Relaxed structures: Y2O3

A uniaxial stress strained Y2O3 along [1-100]. Positive strain is tensile. The atoms and the rest of the lattice relaxed, so that the only stress is the imposed one.

Y2O3 (P-3m1), relaxed in r2SCAN (VASP):
{"group": "P-3m1", "cell": {"a": 3.656, "c": 5.848}, "sites": [["O", "1a", 0, 0, 0], ["O", "2d", "1/3", "2/3", 0.6469], ["Y", "2d", "1/3", "2/3", 0.2491]]}

Y2O3 (P-3m1), relaxed in BEEF-vdW (VASP):
{"group": "P-3m1", "cell": {"a": 3.678, "c": 5.938}, "sites": [["O", "1a", 0, 0, 0], ["O", "2d", "1/3", "2/3", 0.6467], ["Y", "2d", "1/3", "2/3", 0.2498]]}

Y2O3 (P-3m1), +0.75% uniaxial strain along [1-100], relaxed in r2SCAN (VASP):
{"group": "C2/m", "cell": {"a": 6.381, "b": 3.637, "c": 5.842, "beta": 90.45}, "sites": [["O", "2a", 0, 0, 0], ["O", "4i", 0.1662, 0.5, 0.647], ["Y", "4i", 0.1643, 0.5, 0.2491]]}

Y2O3 (P-3m1), +0.75% uniaxial strain along [1-100], relaxed in PBEsol (VASP):
{"group": "C2/m", "cell": {"a": 6.347, "b": 3.618, "c": 5.777, "beta": 90.44}, "sites": [["O", "2a", 0, 0, 0], ["O", "4i", 0.1662, 0.5, 0.6467], ["Y", "4i", 0.1643, 0.5, 0.2488]]}

Y2O3 (P-3m1), +0.75% uniaxial strain along [1-100], relaxed in BEEF-vdW (VASP):
{"group": "C2/m", "cell": {"a": 6.419, "b": 3.657, "c": 5.933, "beta": 90.52}, "sites": [["O", "2a", 0, 0, 0], ["O", "4i", 0.1663, 0.5, 0.6468], ["Y", "4i", 0.1639, 0.5, 0.2499]]}

Y2O3 (P-3m1), +1.5% uniaxial strain along [1-100], relaxed in r2SCAN (VASP):
{"group": "C2/m", "cell": {"a": 6.428, "b": 3.617, "c": 5.838, "beta": 90.91}, "sites": [["O", "2a", 0, 0, 0], ["O", "4i", 0.1659, 0.5, 0.6471], ["Y", "4i", 0.1618, 0.5, 0.2493]]}

Y2O3 (P-3m1), +1.5% uniaxial strain along [1-100], relaxed in PBEsol (VASP):
{"group": "C2/m", "cell": {"a": 6.394, "b": 3.599, "c": 5.773, "beta": 90.89}, "sites": [["O", "2a", 0, 0, 0], ["O", "4i", 0.1658, 0.5, 0.6469], ["Y", "4i", 0.1619, 0.5, 0.249]]}

Y2O3 (P-3m1), +1.5% uniaxial strain along [1-100], relaxed in BEEF-vdW (VASP):
{"group": "C2/m", "cell": {"a": 6.467, "b": 3.636, "c": 5.931, "beta": 91.05}, "sites": [["O", "2a", 0, 0, 0], ["O", "4i", 0.166, 0.5, 0.6469], ["Y", "4i", 0.1611, 0.5, 0.2501]]}

Y2O3 (P-3m1), +2.25% uniaxial strain along [1-100], relaxed in r2SCAN (VASP):
{"group": "C2/m", "cell": {"a": 6.476, "b": 3.599, "c": 5.836, "beta": 91.38}, "sites": [["O", "2a", 0, 0, 0], ["O", "4i", 0.1656, 0.5, 0.6473], ["Y", "4i", 0.1594, 0.5, 0.2495]]}

Y2O3 (P-3m1), +2.25% uniaxial strain along [1-100], relaxed in PBEsol (VASP):
{"group": "C2/m", "cell": {"a": 6.442, "b": 3.58, "c": 5.77, "beta": 91.35}, "sites": [["O", "2a", 0, 0, 0], ["O", "4i", 0.1655, 0.5, 0.647], ["Y", "4i", 0.1595, 0.5, 0.2492]]}

Y2O3 (P-3m1), +2.25% uniaxial strain along [1-100], relaxed in BEEF-vdW (VASP):
{"group": "C2/m", "cell": {"a": 6.516, "b": 3.616, "c": 5.93, "beta": 91.58}, "sites": [["O", "2a", 0, 0, 0], ["O", "4i", 0.1659, 0.5, 0.6469], ["Y", "4i", 0.1584, 0.5, 0.2504]]}

Y2O3 (P-3m1), +2.25% uniaxial strain along [1-100], relaxed in LDA (Quantum ESPRESSO):
{"group": "C2/m", "cell": {"a": 6.396, "b": 3.559, "c": 5.688, "beta": 91.19}, "sites": [["O", "2a", 0, 0, 0], ["O", "4i", 0.1653, 0.5, 0.6474], ["Y", "4i", 0.1602, 0.5, 0.2482]]}

Y2O3 (P-3m1), +2.25% uniaxial strain along [1-100], other dimensions held, relaxed in r2SCAN (VASP):
{"group": "C2/m", "cell": {"a": 6.475, "b": 3.656, "c": 5.848, "beta": 90.0}, "sites": [["O", "2a", 0, 0, 0], ["O", "4i", 0.1658, 0.5, 0.3524], ["Y", "4i", 0.1639, 0.5, 0.7498]]}

Y2O3 (P-3m1), +2.25% uniaxial strain along [1-100], other dimensions held, relaxed in PBEsol (VASP):
{"group": "C2/m", "cell": {"a": 6.441, "b": 3.637, "c": 5.783, "beta": 90.0}, "sites": [["O", "2a", 0, 0, 0], ["O", "4i", 0.1658, 0.5, 0.3527], ["Y", "4i", 0.1639, 0.5, 0.7501]]}

Y2O3 (P-3m1), +2.25% uniaxial strain along [1-100], other dimensions held, relaxed in BEEF-vdW (VASP):
{"group": "C2/m", "cell": {"a": 6.515, "b": 3.679, "c": 5.936, "beta": 90.0}, "sites": [["O", "2a", 0, 0, 0], ["O", "4i", 0.1659, 0.5, 0.3528], ["Y", "4i", 0.1638, 0.5, 0.749]]}
